Relaxed structures: Hf2Ir2Co2GaAl

Biaxial strain was applied to Hf2Ir2Co2GaAl in the (001) plane. Positive strain is tensile. The atoms and the rest of the lattice relaxed, so that the only stress is the imposed one.

Hf2Ir2Co2GaAl (P-4m2), -0.8% biaxial strain in the (001) plane, spin-polarized, relaxed in PBEsol (VASP):
{"group": "P-4m2", "cell": {"a": 4.304, "c": 6.213}, "sites": [["Al", "1d", 0, 0, 0.5], ["Co", "2g", 0, 0.5, 0.2506], ["Ga", "1b", 0.5, 0.5, 0], ["Hf", "1a", 0, 0, 0], ["Hf", "1c", 0.5, 0.5, 0.5], ["Ir", "2g", 0, 0.5, 0.747]]}

Hf2Ir2Co2GaAl (P-4m2), -1.6% biaxial strain in the (001) plane, spin-polarized, relaxed in PBEsol (VASP):
{"group": "P-4m2", "cell": {"a": 4.27, "c": 6.292}, "sites": [["Al", "1d", 0, 0, 0.5], ["Co", "2g", 0, 0.5, 0.2508], ["Ga", "1b", 0.5, 0.5, 0], ["Hf", "1a", 0, 0, 0], ["Hf", "1c", 0.5, 0.5, 0.5], ["Ir", "2g", 0, 0.5, 0.7469]]}

Hf2Ir2Co2GaAl (P-4m2), -2.4% biaxial strain in the (001) plane, spin-polarized, relaxed in PBEsol (VASP):
{"group": "P-4m2", "cell": {"a": 4.235, "c": 6.456}, "sites": [["Al", "1d", 0, 0, 0.5], ["Co", "2g", 0, 0.5, 0.2508], ["Ga", "1b", 0.5, 0.5, 0], ["Hf", "1a", 0, 0, 0], ["Hf", "1c", 0.5, 0.5, 0.5], ["Ir", "2g", 0, 0.5, 0.7471]]}

Hf2Ir2Co2GaAl (P-4m2), -2.4% biaxial strain in the (001) plane, other dimensions held, spin-polarized, relaxed in PBEsol (VASP):
{"group": "P-4m2", "cell": {"a": 4.235, "c": 6.148}, "sites": [["Al", "1d", 0, 0, 0.5], ["Co", "2g", 0, 0.5, 0.2506], ["Ga", "1b", 0.5, 0.5, 0], ["Hf", "1a", 0, 0, 0], ["Hf", "1c", 0.5, 0.5, 0.5], ["Ir", "2g", 0, 0.5, 0.7471]]}
